Crystal record: Li2BaSrBi2 (P-3m1)

The starting structure is a calculated one from the Alexandria database (agm004745803).

The geometry is from HSE06 (our DFT code, 420 eV cutoff) under symmetry constraints. Single-point runs followed with r2SCAN+SOC (our DFT code). Values from r2SCAN (our DFT code) and the machine-learned potential PET-OMat-S follow a separate relaxation.

Computing times, on virtual CPUs of a shared AMD EPYC server
Method | k-points | One run
HSE06 (our DFT code) | 6×6×3 | 47 s on 2 CPUs
r2SCAN (our DFT code) | 6×6×3 | 31 s on 1 CPU
r2SCAN+SOC (our DFT code) | 6×6×3 | 58 s on 1 CPU
HSE12s (VASP) | 3×3×2 | not given
PET-OMat-S | n/a | under 1 s on 1 CPU
One run is the wall time to compute the 6-atom cell from scratch, at fixed geometry with those k-points, plus any analysis of its bands, orbitals and charges, which differs between methods.

The crystal is trigonal (P-3m1). Its primitive cell in POSCAR format:
Li2BaSrBi2
1.0
2.4742 -4.2855 0
2.4742 4.2855 0
0 0 8.8447
Li Sr Ba Bi
2 1 1 2
Direct
0.6667 0.3333 0.2815
0.3333 0.6667 0.7185
0 0 0.5
0 0 0
0.6667 0.3333 0.7367
0.3333 0.6667 0.2633

At 0 K, PBEsol in our DFT code finds no imaginary vibration at the zone centre, though PET-OMat-S finds a vibration that is very soft or unstable.

Band gap (eV): HSE06 gives 1.01, r2SCAN gives 0.90, r2SCAN+SOC gives 0.36
Formation energy (eV/atom): HSE06 gives −0.983, r2SCAN gives −1.019, PET-OMat-S gives −0.814
Volume per atom (Å³): HSE06 gives 31.26, r2SCAN gives 31.50, PET-OMat-S gives 31.87
Bulk modulus (GPa): PET-OMat-S gives 26
Harmonic-mean electron mass (m_e): r2SCAN gives 0.369
Harmonic-mean hole mass (m_e): r2SCAN gives 0.17
Shear modulus (GPa): PET-OMat-S gives 19
Debye temperature from elasticity (K): PET-OMat-S gives 189
Highest TO phonon at Γ (cm⁻¹): PET-OMat-S gives 316

In HSE06 the gap is indirect.